Relaxed structures: TiVO3

One point defect at a time was put into TiVO3: V vacancy; V interstitial. The perfect cell has 40 atoms. Its lattice was held, and the atoms relaxed.

TiVO3 (R-3), spin-polarized, not the ground state, relaxed in PBE (VASP):
{"group": "R-3", "cell": {"a": 5.038, "c": 14.063}, "sites": [["O", "18f", 0.0015, 0.6875, 0.2505], ["Ti", "6c", 0, 0, 0.3474], ["V", "6c", 0, 0, 0.1571]]}

A neutral V vacancy in TiVO3 (R-3), 40-atom cell, spin-polarized, not the ground state, relaxed in PBE (VASP):
{"group": "R3", "cell": {"a": 10.077, "c": 14.063}, "sites": [["O", "9b", 0.0013, 0.1553, 0.7473], ["O", "9b", 0.0038, 0.8386, 0.2596], ["O", "9b", 0.0055, 0.6789, 0.0862], ["O", "9b", 0.0121, 0.1935, 0.0808], ["O", "9b", 0.013, 0.8372, 0.5835], ["O", "9b", 0.0131, 0.3374, 0.5825], ["O", "9b", 0.1645, 0.6787, 0.5838], ["O", "9b", 0.1735, 0.4918, 0.0815], ["Ti", "3a", 0, 0, 0.3392], ["Ti", "3a", 0, 0, 0.6446], ["Ti", "9b", 0.166, 0.8321, 0.9814], ["Ti", "9b", 0.1677, 0.3402, 0.6876], ["V", "3a", 0, 0, 0.8443], ["V", "9b", 0.005, 0.4996, 0.1528], ["V", "9b", 0.0078, 0.5038, 0.8449]]}

A neutral V interstitial in TiVO3 (R-3), 40-atom cell, spin-polarized, not the ground state, relaxed in PBE (VASP):
{"group": "R-3", "cell": {"a": 10.077, "c": 14.063}, "sites": [["O", "18f", 0.0026, 0.8433, 0.2607], ["O", "18f", 0.0047, 0.1677, 0.0865], ["O", "18f", 0.0068, 0.6821, 0.086], ["O", "18f", 0.0108, 0.8303, 0.5799], ["Ti", "6c", 0, 0, 0.359], ["Ti", "18f", 0.0004, 0.4982, 0.6573], ["V", "3a", 0, 0, 0], ["V", "6c", 0, 0, 0.1764], ["V", "18f", 0.0063, 0.503, 0.8463]]}
